Relaxed structures: SnBiSbS4

In SnBiSbS4, a fraction x of the Sn atoms was replaced by Ge. Every composition used one cell of 14 atoms with 2 of these sites, and the atoms and the lattice relaxed.

SnBiSbS4 (R3m), relaxed in rVV10:
{"group": "R3m", "cell": {"a": 4.064, "c": 38.077}, "sites": [["Bi", "3a", 0, 0, 0.5719], ["S", "3a", 0, 0, 0.1301], ["S", "3a", 0, 0, 0.289], ["S", "3a", 0, 0, 0.7125], ["S", "3a", 0, 0, 0.8672], ["Sb", "3a", 0, 0, 0.428], ["Sn", "3a", 0, 0, 0.0013]]}

GeBiSbS4 (R3m), relaxed in rVV10:
{"group": "R3m", "cell": {"a": 3.991, "c": 37.513}, "sites": [["Bi", "3a", 0, 0, 0.5746], ["Ge", "3a", 0, 0, 0.0012], ["S", "3a", 0, 0, 0.129], ["S", "3a", 0, 0, 0.2934], ["S", "3a", 0, 0, 0.7084], ["S", "3a", 0, 0, 0.8682], ["Sb", "3a", 0, 0, 0.4251]]}
